Relaxed structures: Mg2AlSbN4

A uniaxial stress strained Mg2AlSbN4 along [001]. Positive strain is tensile. Indices refer to the conventional cell of the ordered crystal (Pmn21). The atoms and the rest of the lattice relaxed, so that the only stress is the imposed one.

Mg2AlSbN4 (Pmn21), -1.5% uniaxial strain along [001], relaxed in HSE06 (VASP):
{"group": "Pmn2_1", "cell": {"a": 6.5, "b": 5.864, "c": 5.197}, "sites": [["Al", "2a", 0, 0.6629, 0.5067], ["Mg", "4b", 0.2495, 0.8343, 0.9993], ["N", "2a", 0, 0.3588, 0.388], ["N", "2a", 0, 0.6557, 0.867], ["N", "4b", 0.2435, 0.821, 0.4024], ["Sb", "2a", 0, 0.3438, 0.0065]]}

Mg2AlSbN4 (Pmn21), -1.5% uniaxial strain along [001], relaxed in PBEsol (VASP):
{"group": "Pmn2_1", "cell": {"a": 6.518, "b": 5.886, "c": 5.213}, "sites": [["Al", "2a", 0, 0.663, 0.5063], ["Mg", "4b", 0.2495, 0.8345, 0.9994], ["N", "2a", 0, 0.3584, 0.3902], ["N", "2a", 0, 0.6571, 0.8667], ["N", "4b", 0.2423, 0.8222, 0.4015], ["Sb", "2a", 0, 0.3438, 0.0065]]}

Mg2AlSbN4 (Pmn21), -1.5% uniaxial strain along [001], relaxed in r2SCAN (VASP):
{"group": "Pmn2_1", "cell": {"a": 6.51, "b": 5.865, "c": 5.206}, "sites": [["Al", "2a", 0, 0.6633, 0.5069], ["Mg", "4b", 0.2496, 0.8343, 0.9994], ["N", "2a", 0, 0.3586, 0.3894], ["N", "2a", 0, 0.6567, 0.8667], ["N", "4b", 0.2424, 0.8216, 0.4016], ["Sb", "2a", 0, 0.3435, 0.0067]]}

Mg2AlSbN4 (Pmn21), -0.75% uniaxial strain along [001], relaxed in HSE06 (VASP):
{"group": "Pmn2_1", "cell": {"a": 6.491, "b": 5.851, "c": 5.237}, "sites": [["Al", "2a", 0, 0.6628, 0.5073], ["Mg", "4b", 0.2496, 0.8341, 0.0007], ["N", "2a", 0, 0.3587, 0.3864], ["N", "2a", 0, 0.6557, 0.8657], ["N", "4b", 0.2434, 0.8209, 0.4017], ["Sb", "2a", 0, 0.3438, 0.0073]]}

Mg2AlSbN4 (Pmn21), -0.75% uniaxial strain along [001], relaxed in PBEsol (VASP):
{"group": "Pmn2_1", "cell": {"a": 6.508, "b": 5.872, "c": 5.253}, "sites": [["Al", "2a", 0, 0.6629, 0.507], ["Mg", "4b", 0.2496, 0.8343, 0.0008], ["N", "2a", 0, 0.3583, 0.3886], ["N", "2a", 0, 0.6572, 0.8654], ["N", "4b", 0.2423, 0.8221, 0.4008], ["Sb", "2a", 0, 0.3439, 0.0074]]}

Mg2AlSbN4 (Pmn21), -0.75% uniaxial strain along [001], relaxed in r2SCAN (VASP):
{"group": "Pmn2_1", "cell": {"a": 6.501, "b": 5.852, "c": 5.246}, "sites": [["Al", "2a", 0, 0.6632, 0.5075], ["Mg", "4b", 0.2497, 0.8342, 0.0007], ["N", "2a", 0, 0.3585, 0.3879], ["N", "2a", 0, 0.6568, 0.8654], ["N", "4b", 0.2424, 0.8215, 0.4009], ["Sb", "2a", 0, 0.3436, 0.0076]]}

Mg2AlSbN4 (Pmn21), +0.75% uniaxial strain along [001], relaxed in HSE06 (VASP):
{"group": "Pmn2_1", "cell": {"a": 6.475, "b": 5.826, "c": 5.316}, "sites": [["Al", "2a", 0, 0.6626, 0.5084], ["Mg", "4b", 0.2498, 0.8338, 0.003], ["N", "2a", 0, 0.3585, 0.3835], ["N", "2a", 0, 0.6557, 0.8634], ["N", "4b", 0.2434, 0.8208, 0.4007], ["Sb", "2a", 0, 0.344, 0.009]]}

Mg2AlSbN4 (Pmn21), +0.75% uniaxial strain along [001], relaxed in PBEsol (VASP):
{"group": "Pmn2_1", "cell": {"a": 6.491, "b": 5.846, "c": 5.332}, "sites": [["Al", "2a", 0, 0.6626, 0.5081], ["Mg", "4b", 0.2498, 0.834, 0.0032], ["N", "2a", 0, 0.3581, 0.3856], ["N", "2a", 0, 0.6573, 0.8631], ["N", "4b", 0.2423, 0.822, 0.3996], ["Sb", "2a", 0, 0.3441, 0.0091]]}

Mg2AlSbN4 (Pmn21), +0.75% uniaxial strain along [001], relaxed in r2SCAN (VASP):
{"group": "Pmn2_1", "cell": {"a": 6.484, "b": 5.827, "c": 5.325}, "sites": [["Al", "2a", 0, 0.6629, 0.5086], ["Mg", "4b", 0.2498, 0.8338, 0.0031], ["N", "2a", 0, 0.3583, 0.385], ["N", "2a", 0, 0.6569, 0.8631], ["N", "4b", 0.2424, 0.8214, 0.3998], ["Sb", "2a", 0, 0.3437, 0.0092]]}

Mg2AlSbN4 (Pmn21), +1.5% uniaxial strain along [001], relaxed in HSE06 (VASP):
{"group": "Pmn2_1", "cell": {"a": 6.467, "b": 5.815, "c": 5.355}, "sites": [["Al", "2a", 0, 0.6625, 0.5088], ["Mg", "4b", 0.2499, 0.8336, 0.004], ["N", "2a", 0, 0.3585, 0.3821], ["N", "2a", 0, 0.6557, 0.8624], ["N", "4b", 0.2434, 0.8208, 0.4003], ["Sb", "2a", 0, 0.344, 0.0097]]}

Mg2AlSbN4 (Pmn21), +1.5% uniaxial strain along [001], relaxed in PBEsol (VASP):
{"group": "Pmn2_1", "cell": {"a": 6.483, "b": 5.834, "c": 5.372}, "sites": [["Al", "2a", 0, 0.6625, 0.5087], ["Mg", "4b", 0.2499, 0.8338, 0.0043], ["N", "2a", 0, 0.358, 0.3842], ["N", "2a", 0, 0.6573, 0.862], ["N", "4b", 0.2423, 0.822, 0.3991], ["Sb", "2a", 0, 0.3441, 0.0099]]}

Mg2AlSbN4 (Pmn21), +1.5% uniaxial strain along [001], relaxed in r2SCAN (VASP):
{"group": "Pmn2_1", "cell": {"a": 6.477, "b": 5.816, "c": 5.364}, "sites": [["Al", "2a", 0, 0.6628, 0.5091], ["Mg", "4b", 0.2499, 0.8336, 0.0041], ["N", "2a", 0, 0.3582, 0.3836], ["N", "2a", 0, 0.6569, 0.8621], ["N", "4b", 0.2424, 0.8214, 0.3994], ["Sb", "2a", 0, 0.3438, 0.0099]]}

Mg2AlSbN4 (Pmn21), +1.5% uniaxial strain along [001], other dimensions held, relaxed in HSE06 (VASP):
{"group": "Pmn2_1", "cell": {"a": 6.483, "b": 5.838, "c": 5.355}, "sites": [["Al", "2a", 0, 0.6622, 0.5087], ["Mg", "4b", 0.2499, 0.8335, 0.0036], ["N", "2a", 0, 0.3587, 0.3822], ["N", "2a", 0, 0.6552, 0.8626], ["N", "4b", 0.2435, 0.8206, 0.4007], ["Sb", "2a", 0, 0.3441, 0.0095]]}

Mg2AlSbN4 (Pmn21), +1.5% uniaxial strain along [001], other dimensions held, relaxed in PBEsol (VASP):
{"group": "Pmn2_1", "cell": {"a": 6.499, "b": 5.859, "c": 5.372}, "sites": [["Al", "2a", 0, 0.6622, 0.5085], ["Mg", "4b", 0.2498, 0.8337, 0.0038], ["N", "2a", 0, 0.3583, 0.3843], ["N", "2a", 0, 0.6567, 0.8623], ["N", "4b", 0.2424, 0.8218, 0.3996], ["Sb", "2a", 0, 0.3442, 0.0096]]}

Mg2AlSbN4 (Pmn21), +1.5% uniaxial strain along [001], other dimensions held, relaxed in r2SCAN (VASP):
{"group": "Pmn2_1", "cell": {"a": 6.492, "b": 5.839, "c": 5.364}, "sites": [["Al", "2a", 0, 0.6625, 0.509], ["Mg", "4b", 0.2499, 0.8336, 0.0036], ["N", "2a", 0, 0.3585, 0.3837], ["N", "2a", 0, 0.6564, 0.8623], ["N", "4b", 0.2425, 0.8212, 0.3998], ["Sb", "2a", 0, 0.3439, 0.0097]]}
